Relaxed structures: Hf2Au2In

In Hf2Au2In, a fraction x of the Hf atoms was replaced by Zr. Every composition used one cell of 20 atoms with 8 of these sites, and the atoms and the lattice relaxed.

Hf2Au2In (P42/mnm), relaxed in PBEsol (our DFT code):
{"group": "P4_2/mnm", "cell": {"a": 7.496, "c": 6.939}, "sites": [["Au", "8j", 0.1294, 0.8706, 0.2954], ["Hf", "4f", 0.1461, 0.1461, 0], ["Hf", "4g", 0.1969, 0.1969, 0.5], ["In", "4d", 0, 0.5, 0.25]]}

Hf2Au2In (P42/mnm), relaxed in SOGGA11 (VASP):
{"group": "P4_2/mnm", "cell": {"a": 7.622, "c": 6.995}, "sites": [["Au", "8j", 0.1287, 0.8713, 0.2911], ["Hf", "4f", 0.15, 0.15, 0], ["Hf", "4g", 0.1936, 0.1936, 0.5], ["In", "4d", 0, 0.5, 0.25]]}

Hf2Au2In (P42/mnm), relaxed in r2SCAN+rVV10 (our DFT code):
{"group": "P4_2/mnm", "cell": {"a": 7.512, "c": 6.96}, "sites": [["Au", "8j", 0.1293, 0.8707, 0.2938], ["Hf", "4f", 0.1479, 0.1479, 0], ["Hf", "4g", 0.1963, 0.1963, 0.5], ["In", "4d", 0, 0.5, 0.25]]}

Hf2Au2In (P42/mnm), relaxed in HSE06 (our DFT code):
{"group": "P4_2/mnm", "cell": {"a": 7.558, "c": 6.994}, "sites": [["Au", "8j", 0.1289, 0.8711, 0.2931], ["Hf", "4f", 0.149, 0.149, 0], ["Hf", "4g", 0.1953, 0.1953, 0.5], ["In", "4d", 0, 0.5, 0.25]]}

Hf3ZrAu4In2 (Amm2), relaxed in PBEsol (our DFT code):
{"group": "Amm2", "cell": {"a": 6.961, "b": 10.571, "c": 10.646}, "sites": [["Au", "4c", 0.203, 0, 0.6289], ["Au", "4c", 0.2059, 0, 0.3714], ["Au", "8f", 0.2958, 0.1299, 0.0003], ["Hf", "2a", 0, 0, 0.8542], ["Hf", "2b", 0.5, 0, 0.1964], ["Hf", "4d", 0, 0.1972, 0.4991], ["Hf", "4e", 0.5, 0.1456, 0.5], ["In", "8f", 0.2495, 0.2499, 0.7499], ["Zr", "2a", 0, 0, 0.1468], ["Zr", "2b", 0.5, 0, 0.8028]]}

Hf3ZrAu4In2 (Amm2), relaxed in r2SCAN+rVV10 (our DFT code):
{"group": "Amm2", "cell": {"a": 6.985, "b": 10.596, "c": 10.674}, "sites": [["Au", "4c", 0.2042, 0, 0.6288], ["Au", "4c", 0.208, 0, 0.3716], ["Au", "8f", 0.2942, 0.13, 0.0004], ["Hf", "2a", 0, 0, 0.8521], ["Hf", "2b", 0.5, 0, 0.1954], ["Hf", "4d", 0, 0.1963, 0.4988], ["Hf", "4e", 0.5, 0.1475, 0.5004], ["In", "8f", 0.2495, 0.2499, 0.7499], ["Zr", "2a", 0, 0, 0.1489], ["Zr", "2b", 0.5, 0, 0.8033]]}

Hf3Zr5Au8In4 (Amm2), relaxed in PBEsol (our DFT code):
{"group": "Amm2", "cell": {"a": 6.985, "b": 10.609, "c": 10.641}, "sites": [["Au", "4c", 0.2043, 0, 0.37], ["Au", "4c", 0.2058, 0, 0.6276], ["Au", "8f", 0.2962, 0.1294, 0.0011], ["Hf", "2a", 0, 0, 0.1458], ["Hf", "4e", 0.5, 0.1463, 0.4997], ["In", "8f", 0.2501, 0.2494, 0.7504], ["Zr", "2a", 0, 0, 0.8525], ["Zr", "2b", 0.5, 0, 0.1975], ["Zr", "2b", 0.5, 0, 0.8035], ["Zr", "4d", 0, 0.1975, 0.5003]]}

Hf3Zr5Au8In4 (Amm2), relaxed in SOGGA11 (VASP):
{"group": "Amm2", "cell": {"a": 7.036, "b": 10.774, "c": 10.803}, "sites": [["Au", "4c", 0.2082, 0, 0.3707], ["Au", "4c", 0.2095, 0, 0.6268], ["Au", "8f", 0.2926, 0.1286, 0.0011], ["Hf", "2a", 0, 0, 0.1492], ["Hf", "4e", 0.5, 0.1499, 0.5], ["In", "8f", 0.2501, 0.2493, 0.7504], ["Zr", "2a", 0, 0, 0.8485], ["Zr", "2b", 0.5, 0, 0.1951], ["Zr", "2b", 0.5, 0, 0.806], ["Zr", "4d", 0, 0.1953, 0.5001]]}

Hf3Zr5Au8In4 (Amm2), relaxed in r2SCAN+rVV10 (our DFT code):
{"group": "Amm2", "cell": {"a": 7.016, "b": 10.642, "c": 10.677}, "sites": [["Au", "4c", 0.2059, 0, 0.3701], ["Au", "4c", 0.2078, 0, 0.6273], ["Au", "8f", 0.2947, 0.1294, 0.0012], ["Hf", "2a", 0, 0, 0.1479], ["Hf", "4e", 0.5, 0.1482, 0.4994], ["In", "8f", 0.2504, 0.2494, 0.7504], ["Zr", "2a", 0, 0, 0.8504], ["Zr", "2b", 0.5, 0, 0.1971], ["Zr", "2b", 0.5, 0, 0.8041], ["Zr", "4d", 0, 0.1971, 0.5004]]}

Hf3Zr5Au8In4 (Amm2), relaxed in HSE06 (our DFT code):
{"group": "Amm2", "cell": {"a": 7.033, "b": 10.69, "c": 10.72}, "sites": [["Au", "4c", 0.2068, 0, 0.3705], ["Au", "4c", 0.2078, 0, 0.6272], ["Au", "8f", 0.2938, 0.1288, 0.001], ["Hf", "2a", 0, 0, 0.1489], ["Hf", "4e", 0.5, 0.1493, 0.5001], ["In", "8f", 0.2502, 0.2492, 0.7503], ["Zr", "2a", 0, 0, 0.8494], ["Zr", "2b", 0.5, 0, 0.196], ["Zr", "2b", 0.5, 0, 0.8049], ["Zr", "4d", 0, 0.1961, 0.5]]}

HfZr7Au8In4 (Amm2), relaxed in PBEsol (our DFT code):
{"group": "Amm2", "cell": {"a": 7.012, "b": 10.642, "c": 10.611}, "sites": [["Au", "4c", 0.2963, 0, 0.1283], ["Au", "4c", 0.2974, 0, 0.8693], ["Au", "8f", 0.2044, 0.1289, 0.501], ["Hf", "2b", 0.5, 0, 0.645], ["In", "8f", 0.2501, 0.2493, 0.2503], ["Zr", "2a", 0, 0, 0.3031], ["Zr", "2a", 0, 0, 0.6977], ["Zr", "2b", 0.5, 0, 0.3533], ["Zr", "4d", 0, 0.1462, 0.9998], ["Zr", "4e", 0.5, 0.1968, 0.0002]]}

HfZr7Au8In4 (Amm2), relaxed in r2SCAN+rVV10 (our DFT code):
{"group": "Amm2", "cell": {"a": 7.045, "b": 10.685, "c": 10.65}, "sites": [["Au", "4c", 0.2946, 0, 0.1281], ["Au", "4c", 0.296, 0, 0.8693], ["Au", "8f", 0.2062, 0.1287, 0.5012], ["Hf", "2b", 0.5, 0, 0.6472], ["In", "8f", 0.2504, 0.2494, 0.2503], ["Zr", "2a", 0, 0, 0.3036], ["Zr", "2a", 0, 0, 0.6972], ["Zr", "2b", 0.5, 0, 0.3513], ["Zr", "4d", 0, 0.1485, 0.9997], ["Zr", "4e", 0.5, 0.1963, 0.0002]]}

Zr2Au2In (P42/mnm), relaxed in r2SCAN (our DFT code) (doubtful: two programs disagree under PBEsol):
{"group": "P4_2/mnm", "cell": {"a": 7.577, "c": 7.085}, "sites": [["Au", "8j", 0.1291, 0.8709, 0.2946], ["In", "4d", 0, 0.5, 0.25], ["Zr", "4f", 0.1482, 0.1482, 0], ["Zr", "4g", 0.1962, 0.1962, 0.5]]}

Zr2Au2In (P42/mnm), relaxed in PBEsol (our DFT code) (doubtful: two programs disagree under PBEsol):
{"group": "P4_2/mnm", "cell": {"a": 7.515, "c": 7.025}, "sites": [["Au", "8j", 0.1293, 0.8707, 0.2965], ["In", "4d", 0, 0.5, 0.25], ["Zr", "4f", 0.1458, 0.1458, 0], ["Zr", "4g", 0.197, 0.197, 0.5]]}

Zr2Au2In (P42/mnm), relaxed in SOGGA11 (VASP):
{"group": "P4_2/mnm", "cell": {"a": 7.626, "c": 7.074}, "sites": [["Au", "8j", 0.1285, 0.8715, 0.2934], ["In", "4d", 0, 0.5, 0.25], ["Zr", "4f", 0.1494, 0.1494, 0], ["Zr", "4g", 0.1948, 0.1948, 0.5]]}

Zr2Au2In (P42/mnm), relaxed in r2SCAN+rVV10 (our DFT code):
{"group": "P4_2/mnm", "cell": {"a": 7.546, "c": 7.059}, "sites": [["Au", "8j", 0.1291, 0.8709, 0.2949], ["In", "4d", 0, 0.5, 0.25], ["Zr", "4f", 0.148, 0.148, 0], ["Zr", "4g", 0.1965, 0.1965, 0.5]]}

Zr2Au2In (P42/mnm), relaxed in HSE06 (our DFT code):
{"group": "P4_2/mnm", "cell": {"a": 7.568, "c": 7.071}, "sites": [["Au", "8j", 0.1287, 0.8713, 0.2942], ["In", "4d", 0, 0.5, 0.25], ["Zr", "4f", 0.1491, 0.1491, 0], ["Zr", "4g", 0.1956, 0.1956, 0.5]]}
